Relaxed structures from a DFT study of P on Be's site in BeO (P63mc)

They can include metastable forms, forms that only their symmetry keeps from distorting, and reference structures, such as a clean host or a free molecule. Many lattices were held, and may come from another functional.

A supercell with the defect (35 Be, 36 O and 1 P atoms, charge +3), relaxed in r2SCAN:
72
Lattice="8.0785 0 0 4.0393 6.9962 0 0 0 8.7474" pbc="T T T"
Be 2.799 1.614 0.044
Be 5.279 1.614 0.044
Be 4.039 3.887 0.011
Be 6.627 3.949 0.044
Be 9.53 3.949 0.044
Be 5.387 6.097 0.044
Be 10.769 6.097 0.044
Be 8.078 6.219 0.023
O 8.078 1.555 1.546
O 2.695 1.553 1.649
O 5.383 1.553 1.649
O 6.732 3.889 1.649
O 9.425 3.889 1.649
O 5.388 6.218 1.649
O 10.769 6.218 1.649
O 4.039 3.887 1.651
O 8.078 6.219 1.659
Be 1.474 0.703 2.245
Be 6.604 0.703 2.245
Be 4.039 0.764 2.212
Be 2.707 3.118 2.218
Be 5.371 3.118 2.218
Be 8.078 3.257 2.245
Be 4.039 5.425 2.218
Be 6.744 5.448 2.212
Be 9.413 5.448 2.212
O 1.348 0.777 3.826
O 4.039 0.778 3.839
O 6.731 0.777 3.826
O 2.695 3.111 3.841
O 5.383 3.111 3.841
O 8.078 3.111 3.826
O 4.039 5.439 3.841
O 6.731 5.441 3.839
O 9.426 5.441 3.839
Be 8.078 1.555 4.307
Be 2.715 1.57 4.364
Be 5.364 1.57 4.364
Be 4.039 3.887 4.38
Be 6.708 3.898 4.364
Be 9.449 3.898 4.364
Be 5.384 6.192 4.364
Be 8.078 6.219 4.38
Be 10.773 6.192 4.364
O 2.691 1.554 6.028
O 5.387 1.554 6.028
O 8.078 1.555 5.988
O 4.039 3.887 6.034
O 6.733 3.886 6.028
O 9.424 3.886 6.027
O 5.385 6.22 6.028
O 8.078 6.219 6.034
O 10.772 6.22 6.028
Be 1.361 0.769 6.352
Be 6.717 0.769 6.352
Be 8.078 3.126 6.352
Be 4.039 0.768 6.541
Be 2.701 3.114 6.542
Be 5.378 3.114 6.542
Be 4.039 5.432 6.542
Be 6.74 5.446 6.541
Be 9.417 5.446 6.541
O 1.266 0.824 8.24
O 4.039 0.78 8.219
O 6.813 0.824 8.24
O 8.078 3.016 8.24
O 2.692 3.109 8.223
O 5.387 3.109 8.223
O 4.039 5.443 8.223
O 6.729 5.44 8.219
O 9.427 5.44 8.219
P 8.078 1.555 8.743

A supercell with the defect (95 Be, 96 O and 1 P atoms, charge +3), relaxed in r2SCAN:
192
Lattice="10.7714 0 0 5.3857 9.3283 0 0 0 13.1211" pbc="T T T"
Be 5.385 1.558 0.003
Be 4.069 3.904 0.009
Be 6.701 3.904 0.009
Be 5.385 6.183 0.009
Be 8.075 6.217 0.003
Be 10.771 6.23 0.012
Be 13.467 6.217 0.003
Be 9.434 8.545 0.012
Be 12.109 8.546 0.012
Be 2.828 1.622 0.051
Be 7.942 1.623 0.051
Be 9.297 3.971 0.051
Be 12.244 3.97 0.051
Be 6.741 8.398 0.051
Be 14.802 8.399 0.051
O 10.771 1.554 1.547
O 5.385 1.553 1.65
O 8.079 6.219 1.65
O 13.463 6.219 1.65
O 2.697 1.554 1.653
O 8.074 1.554 1.653
O 4.037 3.886 1.654
O 6.733 3.886 1.654
O 9.423 3.891 1.653
O 12.119 3.891 1.653
O 5.385 6.22 1.654
O 10.771 6.219 1.657
O 6.735 8.547 1.653
O 14.808 8.547 1.653
O 9.425 8.551 1.656
O 12.118 8.551 1.656
Be 4.072 0.765 2.213
Be 6.7 0.765 2.213
Be 2.715 3.122 2.228
Be 5.386 3.112 2.206
Be 8.057 3.122 2.228
Be 4.041 5.44 2.206
Be 6.73 5.441 2.206
Be 9.42 5.476 2.214
Be 12.123 5.476 2.213
Be 5.386 7.748 2.228
Be 8.106 7.752 2.214
Be 10.772 7.774 2.204
Be 13.437 7.752 2.213
Be 1.484 0.698 2.258
Be 9.289 0.699 2.258
Be 10.771 3.268 2.258
O 1.345 0.778 3.827
O 4.039 0.778 3.841
O 6.733 0.778 3.841
O 9.426 0.778 3.827
O 2.693 3.11 3.845
O 5.386 3.109 3.841
O 8.078 3.11 3.845
O 10.772 3.108 3.827
O 4.039 5.442 3.841
O 6.733 5.442 3.841
O 9.425 5.441 3.841
O 12.118 5.441 3.841
O 5.386 7.773 3.845
O 8.078 7.774 3.841
O 10.772 7.774 3.841
O 13.465 7.774 3.841
Be 2.708 1.562 4.395
Be 5.385 1.559 4.389
Be 8.062 1.562 4.395
Be 10.771 1.555 4.385
Be 4.047 3.891 4.389
Be 6.724 3.891 4.389
Be 9.411 3.897 4.395
Be 12.132 3.897 4.395
Be 5.385 6.209 4.389
Be 8.074 6.216 4.39
Be 10.771 6.224 4.389
Be 13.468 6.216 4.389
Be 6.734 8.533 4.395
Be 9.429 8.548 4.389
Be 12.113 8.548 4.389
Be 14.809 8.533 4.395
O 2.693 1.554 6.027
O 5.385 1.555 6.028
O 8.078 1.554 6.027
O 10.771 1.554 6.021
O 4.04 3.887 6.028
O 6.731 3.887 6.028
O 9.425 3.887 6.027
O 12.117 3.887 6.027
O 5.385 6.218 6.028
O 8.078 6.218 6.028
O 10.771 6.219 6.029
O 13.464 6.218 6.028
O 6.733 8.551 6.027
O 9.425 8.55 6.029
O 12.117 8.55 6.029
O 14.81 8.551 6.027
Be 1.354 0.773 6.546
Be 9.417 0.773 6.546
Be 10.772 3.119 6.546
Be 4.046 0.774 6.559
Be 6.726 0.774 6.559
Be 2.7 3.113 6.555
Be 5.386 3.11 6.563
Be 8.072 3.113 6.555
Be 4.04 5.441 6.563
Be 6.732 5.441 6.563
Be 9.425 5.449 6.559
Be 12.118 5.449 6.559
Be 5.386 7.766 6.555
Be 8.085 7.77 6.559
Be 10.772 7.774 6.563
Be 13.458 7.77 6.559
O 1.351 0.775 8.213
O 4.042 0.778 8.214
O 6.73 0.777 8.214
O 9.421 0.775 8.213
O 2.696 3.111 8.21
O 5.386 3.11 8.218
O 8.076 3.111 8.21
O 10.772 3.114 8.213
O 4.04 5.442 8.218
O 6.732 5.442 8.218
O 9.424 5.444 8.214
O 12.119 5.444 8.214
O 5.386 7.77 8.21
O 8.08 7.772 8.214
O 10.772 7.774 8.217
O 13.463 7.772 8.214
Be 10.771 1.555 8.65
Be 2.714 1.563 8.707
Be 5.385 1.557 8.738
Be 8.057 1.563 8.707
Be 4.046 3.891 8.737
Be 6.725 3.891 8.737
Be 9.407 3.901 8.707
Be 12.135 3.901 8.707
Be 5.385 6.21 8.737
Be 8.076 6.218 8.738
Be 10.771 6.223 8.738
Be 13.466 6.218 8.738
Be 6.735 8.528 8.707
Be 9.428 8.549 8.738
Be 12.114 8.549 8.738
Be 14.807 8.528 8.707
O 2.69 1.556 10.399
O 5.385 1.553 10.406
O 8.081 1.556 10.399
O 10.771 1.554 10.369
O 4.037 3.885 10.404
O 6.734 3.885 10.404
O 9.425 3.884 10.399
O 12.118 3.884 10.399
O 5.385 6.221 10.404
O 8.08 6.219 10.406
O 10.771 6.217 10.405
O 13.463 6.219 10.406
O 6.729 8.552 10.399
O 9.423 8.552 10.405
O 12.119 8.552 10.405
O 14.813 8.552 10.399
Be 1.364 0.768 10.704
Be 9.408 0.768 10.704
Be 10.771 3.129 10.704
Be 4.05 0.77 10.916
Be 6.722 0.77 10.916
Be 2.706 3.117 10.911
Be 5.386 3.11 10.923
Be 8.066 3.117 10.911
Be 4.04 5.442 10.923
Be 6.732 5.442 10.923
Be 9.426 5.455 10.916
Be 12.117 5.454 10.916
Be 5.386 7.758 10.911
Be 8.09 7.768 10.916
Be 10.772 7.774 10.926
Be 13.453 7.768 10.916
O 1.265 0.825 12.618
O 4.029 0.779 12.589
O 6.742 0.779 12.589
O 9.507 0.825 12.618
O 10.772 3.015 12.618
O 2.696 3.111 12.597
O 5.386 3.108 12.591
O 8.076 3.112 12.597
O 4.038 5.443 12.591
O 6.734 5.443 12.591
O 9.429 5.432 12.589
O 12.115 5.432 12.589
O 5.386 7.77 12.597
O 8.072 7.782 12.589
O 10.772 7.774 12.591
O 13.471 7.782 12.589
P 10.771 1.555 13.117

A supercell with the defect (35 Be, 36 O and 1 P atoms, charge +3), relaxed in HSE06 with r2SCAN's correction to the forces for the k-mesh:
72
Lattice="8.0527 0 0 4.0263 6.9738 0 0 0 8.7199" pbc="T T T"
Be 2.791 1.607 0.045
Be 5.265 1.607 0.045
Be 4.028 3.873 0.012
Be 6.609 3.935 0.045
Be 9.499 3.935 0.045
Be 5.372 6.078 0.045
Be 10.736 6.077 0.045
Be 8.054 6.198 0.023
O 8.054 1.548 1.544
O 2.689 1.548 1.646
O 5.368 1.547 1.646
O 4.028 3.873 1.646
O 6.712 3.876 1.646
O 9.397 3.876 1.646
O 5.372 6.195 1.646
O 10.737 6.195 1.646
O 8.054 6.197 1.654
Be 1.466 0.704 2.24
Be 6.584 0.703 2.24
Be 4.025 0.763 2.207
Be 2.697 3.109 2.212
Be 5.353 3.109 2.212
Be 8.051 3.246 2.24
Be 4.025 5.408 2.212
Be 6.721 5.432 2.207
Be 9.382 5.432 2.207
O 1.342 0.776 3.818
O 4.025 0.777 3.829
O 6.707 0.775 3.818
O 2.685 3.102 3.831
O 5.364 3.102 3.831
O 8.051 3.103 3.818
O 4.024 5.423 3.831
O 6.708 5.425 3.829
O 9.393 5.425 3.829
Be 8.054 1.548 4.3
Be 2.707 1.563 4.353
Be 5.348 1.563 4.353
Be 4.028 3.873 4.368
Be 6.689 3.884 4.353
Be 9.419 3.884 4.353
Be 5.368 6.172 4.353
Be 8.054 6.198 4.368
Be 10.74 6.172 4.353
O 2.685 1.548 6.01
O 5.371 1.548 6.01
O 8.054 1.548 5.974
O 4.028 3.873 6.016
O 6.713 3.872 6.01
O 9.396 3.872 6.01
O 5.37 6.198 6.01
O 8.054 6.197 6.016
O 10.739 6.198 6.01
Be 1.356 0.767 6.337
Be 6.694 0.767 6.337
Be 8.051 3.118 6.337
Be 4.025 0.767 6.522
Be 2.691 3.105 6.523
Be 5.359 3.105 6.523
Be 4.025 5.416 6.523
Be 6.717 5.43 6.522
Be 9.386 5.43 6.522
O 1.261 0.822 8.216
O 4.025 0.778 8.193
O 6.788 0.822 8.216
O 8.051 3.01 8.216
O 2.682 3.101 8.197
O 5.367 3.101 8.197
O 4.025 5.426 8.197
O 6.707 5.425 8.193
O 9.395 5.425 8.193
P 8.054 1.549 8.718

A supercell with the defect (35 Be, 36 O and 1 P atoms, charge +3), relaxed in PBEsol with r2SCAN's correction to the forces for the k-mesh:
72
Lattice="8.0834 0 0 4.0417 7.0004 0 0 0 8.7516" pbc="T T T"
Be 2.801 1.612 0.044
Be 5.285 1.612 0.044
Be 4.043 3.888 0.011
Be 6.635 3.95 0.044
Be 9.535 3.95 0.044
Be 5.393 6.101 0.044
Be 10.777 6.101 0.044
Be 8.085 6.221 0.022
O 8.085 1.554 1.558
O 2.698 1.554 1.652
O 5.389 1.554 1.652
O 4.044 3.887 1.651
O 6.737 3.889 1.652
O 9.434 3.889 1.652
O 5.392 6.219 1.652
O 8.085 6.221 1.659
O 10.779 6.219 1.651
Be 1.47 0.707 2.249
Be 6.61 0.707 2.249
Be 4.04 0.766 2.214
Be 2.707 3.121 2.22
Be 5.373 3.121 2.22
Be 8.082 3.256 2.249
Be 4.04 5.429 2.22
Be 6.746 5.453 2.214
Be 9.418 5.453 2.214
O 1.346 0.779 3.835
O 4.04 0.78 3.843
O 6.733 0.779 3.835
O 2.695 3.114 3.845
O 5.385 3.114 3.845
O 8.082 3.114 3.835
O 4.04 5.444 3.845
O 6.734 5.446 3.843
O 9.429 5.446 3.843
Be 8.085 1.554 4.322
Be 2.717 1.568 4.37
Be 5.369 1.568 4.37
Be 4.043 3.888 4.384
Be 6.715 3.899 4.37
Be 9.455 3.899 4.37
Be 5.389 6.196 4.37
Be 8.085 6.221 4.383
Be 10.781 6.196 4.37
O 2.697 1.555 6.033
O 5.39 1.555 6.033
O 8.085 1.554 6.001
O 4.044 3.888 6.037
O 6.737 3.888 6.033
O 9.433 3.888 6.033
O 5.39 6.22 6.033
O 8.085 6.221 6.037
O 10.78 6.22 6.033
Be 1.361 0.77 6.366
Be 6.719 0.77 6.366
Be 8.082 3.131 6.366
Be 4.04 0.77 6.545
Be 2.702 3.118 6.547
Be 5.379 3.118 6.547
Be 4.04 5.436 6.547
Be 6.742 5.451 6.545
Be 9.421 5.451 6.545
O 1.275 0.82 8.239
O 4.04 0.78 8.221
O 6.805 0.82 8.239
O 8.082 3.031 8.239
O 2.692 3.112 8.225
O 5.388 3.112 8.225
O 4.04 5.447 8.225
O 6.734 5.446 8.221
O 9.429 5.446 8.22
P 8.085 1.554 8.746
